Monoclinic Si4Se5S from first principles

Si4Se5S was modelled from Sn4Se5S (C2/m) by replacing Sn by Si.

We optimised the atoms and lattice with plane-wave PBEsol in GPAW, keeping the symmetry. We then ran the hybrid HSE06 (VASP) on the result. For comparison we relaxed it with the machine-learned potential MACE-MPA-0.

Computing times, on virtual CPUs of a shared Intel Xeon server
Method | k-points | One run
PBEsol (GPAW) | 8×4×8 | 4.6 min on 6 CPUs
r2SCAN-L (VASP) | 8×4×8 | not given
HSE06 (VASP) | 8×4×8 | not given
MACE-MPA-0 | n/a | under 1 s on 1 CPU
One run is the wall time to compute the 10-atom cell from scratch, at fixed geometry with those k-points, plus any analysis of its bands, orbitals and charges, which differs between methods. HSE06 (VASP) takes its exact exchange from every second k-point along each axis.

A machine-learned potential finds that this structure, once disturbed, distorts and gains at least 10 meV per atom. The formation energy's elemental references include the S8 molecule. HSE06 tends to make a metal's bands too wide and its moments too large, so a GGA is often nearer to measurement. The density of states is a broadened average over interpolated bands, and can be 20% or more from the value at the Fermi level itself.

The crystal is monoclinic (C2/m). Its primitive cell in extended XYZ format, in Å:
10
Lattice="0 3.5103 0 -1.5351 0 7.2507 7.8122 -1.7551 -0.0452" pbc="T T T"
S -0.768 0 3.625
Se 0 0 0
Se 4.135 0 4.787
Se 2.143 1.755 2.419
Se 4.946 0 1.36
Se 1.331 1.755 5.845
Si 1.714 0 4.137
Si 4.563 1.755 3.068
Si 7.315 0 1.728
Si -1.037 1.755 5.478

Formation energy (eV/atom): PBEsol gives −0.237, MACE-MPA-0 gives −0.152
Volume per atom (Å³): PBEsol gives 19.86, MACE-MPA-0 gives 21.72
Bulk modulus (GPa): MACE-MPA-0 gives 31
Density of states at E_F (states/eV per atom): PBEsol gives 0.26, HSE06 gives 0.19

It has no band gap in PBEsol, and the states at the Fermi level are mainly Se p and Si s. It has none in HSE06 either.

At 0 K, MACE-MPA-0 finds it unstable, with imaginary vibration at the zone centre (down to 136i cm⁻¹).